Tetragonal Li2MgGeTe4 from first principles

The starting structure is a calculated one, made by putting other elements into a structure from the Materials Project or the Crystallography Open Database and relaxing it with the learned potential PET-OMat.

Our DFT code relaxed the cell in PBEsol, with our DFT code's soft PAW datasets, plane waves to 420 eV, Gaussian smearing of 0.02 eV. A copy was also relaxed with the hybrid HSE06 (our DFT code) and the machine-learned potential PET-MAD-S 1.6.

Computing times, on virtual CPUs of a shared AMD EPYC server
Method | k-points | One run
PBEsol (our DFT code) | 6×6×6 | 76 s on 1 CPU
mBEEF (VASP) | 6×6×6 | not given
r2SCAN (our DFT code) | 6×6×6 | 67 s on 1 CPU
HSE06 (our DFT code) | 3×3×3 | 1.9 min on 1 CPU
PBEsol0 (VASP) | 3×3×3 | not given
HSE06 (VASP) | 3×3×3 | not given
PET-MAD-S 1.6 | n/a | under 1 s on 1 CPU
One run is the wall time to compute the 8-atom cell from scratch, at fixed geometry with those k-points, plus any analysis of its bands, orbitals and charges, which differs between methods. Semilocal runs correct the energies, forces and stresses of HSE06 (our DFT code), PBEsol0 (VASP) and HSE06 (VASP) for a coarse k-mesh, and a single run's time leaves them out.

Spin-orbit coupling is left out of the properties listed below, though the crystal holds Te. The HSE06 k-mesh is coarse, which can put its gap about 0.1 eV off.

data_Li2MgGeTe4
_symmetry_space_group_name_H-M 'I-4'
_symmetry_Int_Tables_number 82
_cell_length_a 6.408
_cell_length_b 6.408
_cell_length_c 11.953
_cell_angle_alpha 90
_cell_angle_beta 90
_cell_angle_gamma 90
loop_
_atom_site_label
_atom_site_fract_x
_atom_site_fract_y
_atom_site_fract_z
Li1 0 0 0
Li2 0.5 0 0.25
Mg1 0 0 0.5
Ge1 0 0.5 0.25
Te1 0.2301 0.2583 0.1269

Li has 4 Te at 2.69 to 2.81 Å; Mg has 4 Te at 2.77 Å; Ge has 4 Te at 2.60 Å.

Property | PBEsol | HSE06 | PET-MAD-S 1.6
Band gap (eV) | 1.09 | 1.94 | n/a
Formation energy (eV/atom) | −0.566 | −0.730 | −0.755
Volume per atom (Å³) | 30.68 | 31.32 | 31.23
Mean static permittivity | 9.4 | n/a | n/a
Bulk modulus (GPa) | 26 | n/a | 26
Harmonic-mean hole mass (m_e) | 0.38 | 0.43 | n/a

In PBEsol the gap is indirect; the valence edge is mainly Te p; the conduction edge is mainly Te p and Ge s. The hybrid PBEsol0 in the program VASP disagrees on the band gap, giving 2.58 eV.

At 0 K, PBEsol finds no imaginary vibration at the zone centre.